Relaxed structures: FeCO3

In FeCO3, every Fe atom was replaced by Mn, Ni or Cd. Each began in the structure of FeCO3, and the atoms and the lattice relaxed within its symmetry.

CdCO3 (R-3c), held on the lattice of FeCO3, relaxed in r2SCAN (VASP):
{"group": "R-3c", "cell": {"a": 4.705, "c": 14.998}, "sites": [["C", "6a", 0, 0, 0.25], ["Cd", "6b", 0, 0, 0], ["O", "18e", 0, 0.2692, 0.75]]}

CdCO3 (R-3c), held on the lattice of FeCO3, relaxed in PBEsol (VASP):
{"group": "R-3c", "cell": {"a": 4.679, "c": 14.872}, "sites": [["C", "6a", 0, 0, 0.25], ["Cd", "6b", 0, 0, 0], ["O", "18e", 0, 0.271, 0.25]]}
